Relaxed structures: SnSi11

In SnSi11, one Si atom in 22 (site 6 of 11) was replaced by B or As. All runs used one cell of 24 atoms, in which the atoms and the lattice relaxed.

SnSi11 (Pm), relaxed in r2SCAN (our DFT code):
{"group": "Pm", "cell": {"a": 6.788, "b": 3.913, "c": 9.583, "beta": 90.08}, "sites": [["Si", "1a", 0.3341, 0, 0.565], ["Si", "1a", 0.67, 0, 0.1661], ["Si", "1a", 0.6846, 0, 0.921], ["Si", "1a", 0.9966, 0, 0.2551], ["Si", "1a", 0.997, 0, 0.5004], ["Si", "1b", 0.1474, 0.5, 0.9301], ["Si", "1b", 0.1627, 0.5, 0.175], ["Si", "1b", 0.5025, 0.5, 0.2445], ["Si", "1b", 0.5044, 0.5, 0.4917], ["Si", "1b", 0.8334, 0.5, 0.8343], ["Si", "1b", 0.834, 0.5, 0.5847], ["Sn", "1a", 0.3334, 0, 0.8322]]}

SnSi11 (Pm), relaxed in LDA (CP2K):
{"group": "Pm", "cell": {"a": 6.711, "b": 3.872, "c": 9.472, "beta": 90.04}, "sites": [["Si", "1a", 0.334, 0, 0.5659], ["Si", "1a", 0.67, 0, 0.1661], ["Si", "1a", 0.6837, 0, 0.9206], ["Si", "1a", 0.9968, 0, 0.2548], ["Si", "1a", 0.9969, 0, 0.5005], ["Si", "1b", 0.1486, 0.5, 0.9293], ["Si", "1b", 0.1629, 0.5, 0.1749], ["Si", "1b", 0.5025, 0.5, 0.2446], ["Si", "1b", 0.5043, 0.5, 0.4921], ["Si", "1b", 0.8333, 0.5, 0.8341], ["Si", "1b", 0.8339, 0.5, 0.5847], ["Sn", "1a", 0.3332, 0, 0.8325]]}

B substituting for Si (site 6 of 11) in SnSi11 (Pm), 1 in 22, relaxed in r2SCAN (our DFT code):
24
Lattice="6.7229 3.8194 -0.0173 -6.7229 3.8194 0.0173 -0.0245 -3.8194 9.537" pbc="T T T"
Si 1.313 1.91 1.747
Si 4.395 3.64 1.672
Si -2.328 3.999 1.69
Si 1.099 5.729 1.705
Si -3.324 1.91 2.321
B 3.382 1.91 2.339
Si -0.05 0.026 2.419
Si -0.05 3.793 2.419
Si 3.389 1.91 4.418
Si -3.349 1.91 4.672
Si -0.036 -0.014 4.762
Si -0.036 3.833 4.762
Si 2.244 0.041 5.312
Si 2.244 3.779 5.312
Si -1.138 1.91 5.566
Si 5.535 1.91 5.552
Sn -4.457 -0.009 7.874
Sn 2.266 0.009 7.857
Si -1.162 1.91 7.939
Si -1.159 -1.91 7.992
Si 0.974 -1.91 8.942
Si -2.144 0.018 8.89
Si 4.579 -0.018 8.872
Si 0.939 1.91 8.913

B substituting for Si (site 6 of 11) in SnSi11 (Pm), 1 in 22, relaxed in PBEsol (our DFT code):
24
Lattice="6.7024 3.8063 -0.0192 -6.7024 3.8063 0.0192 -0.0271 -3.8063 9.5132" pbc="T T T"
Si 4.378 3.619 1.672
Si -2.325 3.994 1.691
Si 1.095 5.709 1.712
Si 1.321 1.903 1.752
Si -3.309 1.903 2.309
B 3.371 1.903 2.328
Si -0.053 0.032 2.411
Si -0.053 3.775 2.411
Si 3.382 1.903 4.394
Si -3.337 1.903 4.658
Si -0.038 -0.016 4.75
Si -0.038 3.822 4.75
Si 2.238 0.044 5.293
Si 2.238 3.762 5.293
Si -1.135 1.903 5.549
Si 5.51 1.903 5.539
Sn 2.258 0.012 7.833
Sn -4.444 -0.012 7.852
Si -1.167 1.903 7.912
Si -1.16 -1.903 7.972
Si 0.969 -1.903 8.925
Si -2.138 0.018 8.874
Si 4.564 -0.018 8.855
Si 0.927 1.903 8.898

B substituting for Si (site 6 of 11) in SnSi11 (Pm), 1 in 22, relaxed in LDA (CP2K):
24
Lattice="6.6459 3.7764 -0.0172 -6.6459 3.7764 0.0172 -0.0243 -3.7764 9.4258" pbc="T T T"
Si 1.31 1.888 1.729
Si 4.341 3.591 1.657
Si -2.305 3.962 1.674
Si 1.088 5.665 1.688
Si -3.281 1.888 2.29
B 3.342 1.888 2.311
Si -0.05 0.03 2.386
Si -0.05 3.746 2.386
Si 3.351 1.888 4.361
Si -3.311 1.888 4.618
Si -0.035 -0.016 4.706
Si -0.035 3.792 4.706
Si 2.22 0.043 5.258
Si 2.22 3.733 5.258
Si -1.125 1.888 5.498
Si 5.465 1.888 5.489
Sn -4.406 -0.011 7.784
Sn 2.24 0.011 7.767
Si -1.152 1.888 7.841
Si -1.147 -1.888 7.899
Si 0.97 -1.888 8.833
Si -2.127 0.018 8.787
Si 4.519 -0.018 8.77
Si 0.932 1.888 8.805

As substituting for Si (site 6 of 11) in SnSi11 (Pm), 1 in 22, relaxed in r2SCAN (our DFT code):
24
Lattice="6.8282 3.9128 -0.0073 -6.8282 3.9128 0.0073 -0.0102 -3.9128 9.5471" pbc="T T T"
Si 1.013 1.956 1.643
Si -2.207 3.847 1.581
Si 4.622 3.979 1.573
Si 1.114 5.869 1.673
As 3.415 1.956 2.309
Si -0.019 -0.013 2.448
Si -3.413 1.956 2.354
Si -0.019 3.925 2.448
Si -3.38 1.956 4.712
Si 3.438 1.956 4.736
Si -0.023 0.003 4.79
Si -0.023 3.91 4.79
Si 2.274 -0.006 5.378
Si 2.274 3.919 5.378
Si -1.141 1.956 5.585
Si 5.688 1.956 5.559
Sn 2.274 0.006 7.946
Si -1.154 -1.956 7.966
Sn -4.555 -0.006 7.954
Si -1.141 1.956 7.97
Si -2.161 0.003 8.788
Si 4.667 -0.003 8.781
Si 0.989 -1.956 8.855
Si 0.994 1.956 8.879

As substituting for Si (site 6 of 11) in SnSi11 (Pm), 1 in 22, relaxed in PBEsol (our DFT code):
24
Lattice="6.8037 3.9091 -0.0009 -6.8037 3.9091 0.0009 -0.0013 -3.9091 9.5187" pbc="T T T"
Si 1.014 1.955 1.642
Si -2.199 3.843 1.573
Si 4.605 3.975 1.572
Si 1.111 5.864 1.675
Si -3.401 1.955 2.343
As 3.407 1.955 2.301
Si -0.016 -0.015 2.445
Si -0.016 3.924 2.445
Si -3.362 1.955 4.696
Si 3.432 1.955 4.724
Si -0.023 0.003 4.782
Si -0.023 3.906 4.782
Si 2.271 -0.006 5.358
Si 2.271 3.915 5.358
Si 5.673 1.955 5.55
Si -1.132 1.955 5.57
Si -1.145 -1.955 7.94
Sn -4.53 -0.008 7.922
Sn 2.274 0.008 7.921
Si -1.13 1.955 7.944
Si 0.995 -1.955 8.828
Si -2.144 0.003 8.758
Si 4.66 -0.003 8.757
Si 0.998 1.955 8.857

As substituting for Si (site 6 of 11) in SnSi11 (Pm), 1 in 22, relaxed in LDA (CP2K):
24
Lattice="6.7361 3.882 0.0022 -6.7361 3.882 -0.0022 0.0031 -3.882 9.4312" pbc="T T T"
Si 1.008 1.941 1.622
Si -2.178 3.814 1.557
Si 4.558 3.95 1.56
Si 1.099 5.823 1.652
Si -3.368 1.941 2.322
As 3.38 1.941 2.287
Si -0.012 -0.015 2.418
Si -0.012 3.897 2.418
Si -0.021 0.005 4.736
Si -3.331 1.941 4.655
Si 3.397 1.941 4.692
Si -0.021 3.877 4.736
Si 2.25 -0.006 5.323
Si 2.25 3.888 5.323
Si -1.119 1.941 5.516
Si 5.621 1.941 5.499
Si -1.126 -1.941 7.868
Sn -4.484 -0.011 7.852
Sn 2.252 0.011 7.854
Si -1.118 1.941 7.871
Si 1.004 -1.941 8.737
Si -2.125 0.002 8.672
Si 4.611 -0.002 8.674
Si 0.999 1.941 8.764
